Crystal record: GdOs2As2 (P4/nmm)

The starting structure is that of LaPt2Ge2 (P4/nmm), with La replaced by Gd, Ge replaced by As, and Pt replaced by Os.

VASP relaxed the atoms and the lattice in PBE+U, with PBE PAW potentials (As, Gd, Os), a 520 eV cutoff, Gaussian smearing of 0.1 eV, U = 6 eV on Gd f and 4×4×3 k-points along the computed cell's own vectors. The spins are collinear and spin–orbit coupling is left out, so no moment has an orbital part. An atom's moment is the part within a sphere round it, so the atoms' moments needn't add up to the cell's. In a test, a search of spin orders like the one below ended with antiparallel spins for three in four known antiferromagnets, and with parallel ones for seven in eight ferromagnets.

Computing times, on virtual CPUs of a shared Intel Xeon server
Method | k-points | Work | Runs | Total CPU time
PBE+U (VASP) | 4×4×3 | 1 cell of 20 atoms, relaxed | 10 | 14 h
A total includes any relaxation, mostly from another method's geometry, and further runs for band edges, spin states, other properties or references, whose cells and meshes can differ.

The PBE+U formation energy is against the pure elements, each relaxed by the same method, and has no fitted corrections. In a test on known compounds, such values lay typically 0.05 eV per atom from measured enthalpies, and over 0.18 in one case of ten. It doesn't show whether the crystal is stable against other compounds.

The crystal is tetragonal (P4/nmm). Its 20-atom cell in POSCAR format:
GdOs2As2
1.0
-4.3153 -4.3153 0
-4.3153 4.3153 0
0 0 -9.807
As Gd Os
8 4 8
Direct
0.5 0 0.5
0 0 0.5
0.75 0.25 0.1292
0.75 0.75 0.8708
0 0.5 0.5
0.5 0.5 0.5
0.25 0.75 0.1292
0.25 0.25 0.8708
0.75 0.25 0.7439
0.75 0.75 0.2561
0.25 0.75 0.7439
0.25 0.25 0.2561
0.5 0 0
0 0 0
0.75 0.25 0.3766
0.75 0.75 0.6234
0 0.5 0
0.5 0.5 0
0.25 0.75 0.3766
0.25 0.25 0.6234

Spin moments in μB, in the same order of atoms:
PBE+U: 0.00 0.00 0.00 0.00 0.00 0.00 0.00 0.00 6.91 6.91 −6.91 −6.91 0.00 0.00 0.01 0.01 0.00 0.00 −0.01 −0.01

Property | Method and value
Net spin moment of the 20-atom cell | PBE+U gives 0.00 μB
Formation energy | PBE+U gives −0.352 eV/atom
Volume | PBE+U gives 18.26 Å³ per atom

In PBE+U the state given has antiparallel spins that cancel, and no gap or one of under 0.1 eV. Its spins started with sizes of 7 μB on Gd. The cell was doubled to hold this order. The crystal was first relaxed from a start with parallel spins, and two other patterns of signs were then tried at that geometry. The lower lay 2 meV per atom of Gd below the first state, so it was relaxed in its turn and is the one given. The first had parallel spins, with a net moment of 28.55 μB for this cell. So small a difference leaves the true order open. The relaxation kept the symmetry of the atoms and their starting spins. Any distortions of under 0.02 Å were then averaged out.